Relaxed structures: RuAl2

In RuAl2, one Ru atom in 8 was replaced by Zn, Se or Nb. All runs used one cell of 24 atoms, in which the atoms and the lattice relaxed.

RuAl2 (Fddd), relaxed in HSE12:
{"group": "Fddd", "origin": 2, "cell": {"a": 4.682, "b": 7.949, "c": 8.731}, "sites": [["Al", "16f", 0.125, 0.2965, 0.125], ["Ru", "8b", 0.125, 0.125, 0.625]]}

Zn substituting for Ru in RuAl2 (Fddd), 1 in 8, relaxed in r2SCAN:
{"group": "I222", "cell": {"a": 8.013, "b": 8.895, "c": 9.399}, "sites": [["Al", "4e", 0.1708, 0, 0], ["Al", "4f", 0.1672, 0, 0.5], ["Al", "8k", 0.0761, 0.2464, 0.8726], ["Al", "8k", 0.0824, 0.2502, 0.3758], ["Al", "8k", 0.1712, 0.4975, 0.2524], ["Ru", "2b", 0, 0.5, 0.5], ["Ru", "4i", 0, 0, 0.2522], ["Ru", "8k", 0.2468, 0.2549, 0.6255], ["Zn", "2d", 0, 0.5, 0]]}

Zn substituting for Ru in RuAl2 (Fddd), 1 in 8, relaxed in PBEsol:
{"group": "I222", "cell": {"a": 8.014, "b": 8.887, "c": 9.384}, "sites": [["Al", "4e", 0.1708, 0, 0], ["Al", "4f", 0.1672, 0, 0.5], ["Al", "8k", 0.0762, 0.2464, 0.8727], ["Al", "8k", 0.0823, 0.2503, 0.3758], ["Al", "8k", 0.1714, 0.4975, 0.2524], ["Ru", "2b", 0, 0.5, 0.5], ["Ru", "4i", 0, 0, 0.2521], ["Ru", "8k", 0.2466, 0.2549, 0.6255], ["Zn", "2d", 0, 0.5, 0]]}

Zn substituting for Ru in RuAl2 (Fddd), 1 in 8, relaxed in r2SCAN+rVV10:
{"group": "I222", "cell": {"a": 7.997, "b": 8.879, "c": 9.384}, "sites": [["Al", "4e", 0.1707, 0, 0], ["Al", "4f", 0.1673, 0, 0.5], ["Al", "8k", 0.0761, 0.2465, 0.8727], ["Al", "8k", 0.0824, 0.2502, 0.3758], ["Al", "8k", 0.1711, 0.4974, 0.2524], ["Ru", "2b", 0, 0.5, 0.5], ["Ru", "4i", 0, 0, 0.2521], ["Ru", "8k", 0.2468, 0.2548, 0.6255], ["Zn", "2d", 0, 0.5, 0]]}

Se substituting for Ru in RuAl2 (Fddd), 1 in 8, relaxed in r2SCAN:
{"group": "I222", "cell": {"a": 8.065, "b": 9.024, "c": 9.373}, "sites": [["Al", "4e", 0.1691, 0, 0], ["Al", "4f", 0.1641, 0, 0.5], ["Al", "8k", 0.0736, 0.2445, 0.8733], ["Al", "8k", 0.0872, 0.2514, 0.3775], ["Al", "8k", 0.1781, 0.4935, 0.2562], ["Ru", "2b", 0, 0.5, 0.5], ["Ru", "4i", 0, 0, 0.2553], ["Ru", "8k", 0.2419, 0.2593, 0.6333], ["Se", "2d", 0, 0.5, 0]]}

Se substituting for Ru in RuAl2 (Fddd), 1 in 8, relaxed in PBEsol:
{"group": "I222", "cell": {"a": 8.063, "b": 9.001, "c": 9.364}, "sites": [["Al", "4e", 0.1693, 0, 0], ["Al", "4f", 0.1642, 0, 0.5], ["Al", "8k", 0.0745, 0.2446, 0.8734], ["Al", "8k", 0.0863, 0.2514, 0.3771], ["Al", "8k", 0.1779, 0.4944, 0.2559], ["Ru", "2b", 0, 0.5, 0.5], ["Ru", "4i", 0, 0, 0.2548], ["Ru", "8k", 0.2424, 0.2585, 0.6323], ["Se", "2d", 0, 0.5, 0]]}

Se substituting for Ru in RuAl2 (Fddd), 1 in 8, relaxed in r2SCAN+rVV10:
{"group": "I222", "cell": {"a": 8.048, "b": 9.008, "c": 9.357}, "sites": [["Al", "4e", 0.169, 0, 0], ["Al", "4f", 0.1643, 0, 0.5], ["Al", "8k", 0.0737, 0.2447, 0.8734], ["Al", "8k", 0.0871, 0.2513, 0.3774], ["Al", "8k", 0.1779, 0.4935, 0.2561], ["Ru", "2b", 0, 0.5, 0.5], ["Ru", "4i", 0, 0, 0.2551], ["Ru", "8k", 0.2419, 0.2592, 0.6332], ["Se", "2d", 0, 0.5, 0]]}

Se substituting for Ru in RuAl2 (Fddd), 1 in 8, relaxed in HSE12:
{"group": "I222", "cell": {"a": 8.027, "b": 8.988, "c": 9.33}, "sites": [["Al", "4e", 0.1691, 0, 0], ["Al", "4f", 0.164, 0, 0.5], ["Al", "8k", 0.0722, 0.244, 0.8729], ["Al", "8k", 0.0883, 0.2517, 0.3779], ["Al", "8k", 0.1795, 0.4931, 0.2567], ["Ru", "2b", 0, 0.5, 0.5], ["Ru", "4i", 0, 0, 0.2562], ["Ru", "8k", 0.2409, 0.2603, 0.6347], ["Se", "2d", 0, 0.5, 0]]}

Nb substituting for Ru in RuAl2 (Fddd), 1 in 8, spin-polarized, relaxed in r2SCAN:
{"group": "I222", "cell": {"a": 8.066, "b": 8.851, "c": 9.51}, "sites": [["Al", "4e", 0.1734, 0, 0], ["Al", "4f", 0.163, 0, 0.5], ["Al", "8k", 0.0792, 0.251, 0.3744], ["Al", "8k", 0.0805, 0.2427, 0.871], ["Al", "8k", 0.1721, 0.4967, 0.7477], ["Nb", "2d", 0, 0.5, 0], ["Ru", "2b", 0, 0.5, 0.5], ["Ru", "4i", 0, 0, 0.2511], ["Ru", "8k", 0.2485, 0.2522, 0.12]]}

Nb substituting for Ru in RuAl2 (Fddd), 1 in 8, spin-polarized, relaxed in PBEsol (doubtful):
{"group": "I222", "cell": {"a": 8.061, "b": 8.838, "c": 9.483}, "sites": [["Al", "4e", 0.1734, 0, 0], ["Al", "4f", 0.1632, 0, 0.5], ["Al", "8k", 0.0788, 0.2513, 0.3741], ["Al", "8k", 0.0804, 0.2434, 0.8711], ["Al", "8k", 0.1726, 0.4961, 0.7485], ["Nb", "2d", 0, 0.5, 0], ["Ru", "2b", 0, 0.5, 0.5], ["Ru", "4i", 0, 0, 0.2506], ["Ru", "8k", 0.2482, 0.2526, 0.1196]]}

Nb substituting for Ru in RuAl2 (Fddd), 1 in 8, spin-polarized, relaxed in r2SCAN+rVV10:
{"group": "I222", "cell": {"a": 8.049, "b": 8.838, "c": 9.493}, "sites": [["Al", "4e", 0.1733, 0, 0], ["Al", "4f", 0.163, 0, 0.5], ["Al", "8k", 0.0792, 0.251, 0.3744], ["Al", "8k", 0.0805, 0.2427, 0.871], ["Al", "8k", 0.1721, 0.4967, 0.7477], ["Nb", "2d", 0, 0.5, 0], ["Ru", "2b", 0, 0.5, 0.5], ["Ru", "4i", 0, 0, 0.2511], ["Ru", "8k", 0.2485, 0.2522, 0.1201]]}

Nb substituting for Ru in RuAl2 (Fddd), 1 in 8, spin-polarized, relaxed in HSE12:
{"group": "I222", "cell": {"a": 8.041, "b": 8.8, "c": 9.47}, "sites": [["Al", "4e", 0.1744, 0, 0], ["Al", "4f", 0.1629, 0, 0.5], ["Al", "8k", 0.0788, 0.2511, 0.3746], ["Al", "8k", 0.0792, 0.2422, 0.8709], ["Al", "8k", 0.1728, 0.4967, 0.7476], ["Nb", "2d", 0, 0.5, 0], ["Ru", "2b", 0, 0.5, 0.5], ["Ru", "4i", 0, 0, 0.2514], ["Ru", "8k", 0.2487, 0.252, 0.1196]]}
